Computed properties of SrCo2Al3 (P6/mmm)

This crystal was derived from SrCu2Al3 (P6/mmm) by replacing Cu by Co.

How was it computed?
r2SCAN: meta-GGA DFT (our DFT code), gave the structure
HSE06: hybrid DFT (our DFT code), relaxed for itself
PBEsol: plane-wave DFT (our DFT code), relaxed for itself
SevenNet-l3i5: machine-learned potential, relaxed for itself

Computing times, on virtual CPUs of a shared Intel Xeon server
Method | k-points | One run
r2SCAN (our DFT code) | 7×7×9 | 53 s on 1 CPU
PBEsol (our DFT code) | 7×7×9 | 37 s on 1 CPU
r2SCAN+rVV10 (our DFT code) | 7×7×9 | 32 s on 1 CPU
MS-B86bl (VASP) | 7×7×9 | not given
HSE06 (our DFT code) | 6×6×7 | 81 s on 2 CPUs
SevenNet-l3i5 | n/a | under 1 s on 1 CPU
PBEsol+DMFT (w2dynamics) | 14×10×10 | not given
One run is the wall time to compute the 6-atom cell from scratch, at fixed geometry with those k-points, plus any analysis of its bands, orbitals and charges, which differs between methods. DMFT's k-points and times are for primitive cells, which can have fewer atoms, and one run covers its bands and all the iterations of its loop.

The properties listed below are for a state with no moment on Co. HSE06 tends to make a metal's bands too wide and its moments too large, so a GGA is often nearer to measurement. The density of states is a broadened average over interpolated bands, and can be 20% or more from the value at the Fermi level itself.

Where are the atoms?
The crystal is hexagonal, P6/mmm (No. 191), with a = 5.580 Å, c = 3.741 Å. Its sites are Al 3g (0, 1/2, 1/2); Co 2c (1/3, 2/3, 0); Sr 1a (0, 0, 0).

What is known of its stability?
At 0 K, r2SCAN finds no imaginary vibration at the zone centre, though HSE06 finds it unstable, with imaginary vibration at the zone centre (down to 111i cm⁻¹).

What does the calculation predict?
Formation energy (eV/atom): r2SCAN gives −0.174, HSE06 gives −0.038, PBEsol gives −0.261, SevenNet-l3i5 gives −0.322
Volume per atom (Å³): r2SCAN gives 16.82, HSE06 gives 16.71, PBEsol gives 16.56, SevenNet-l3i5 gives 17.23
Bulk modulus (GPa): HSE06 gives 99, PBEsol gives 100, SevenNet-l3i5 gives 84
Density of states at E_F (states/eV per atom): r2SCAN gives 0.66, HSE06 gives 0.41, PBEsol gives 0.69
Shear modulus (GPa): PBEsol gives 54, SevenNet-l3i5 gives 35
Debye temperature from elasticity (K): PBEsol gives 437, SevenNet-l3i5 gives 358
Highest phonon at Γ (cm⁻¹): r2SCAN gives 397, PBEsol gives 404, SevenNet-l3i5 gives 340

It has no band gap in r2SCAN, and the states at the Fermi level are mainly Co d and Al p. It has none in HSE06 either. RPA@r2SCAN in the program VASP has no result, as it didn't converge within the allowed steps. Dynamical mean-field theory (PBEsol+DMFT in w2dynamics; U = 7.3 eV and J = 0.88 eV on Co d) describes the paramagnet at 600 K. Such results depend on U and J. The paramagnet is a Fermi liquid. It has a mass enhancement of 1.4 and no large unscreened d moment.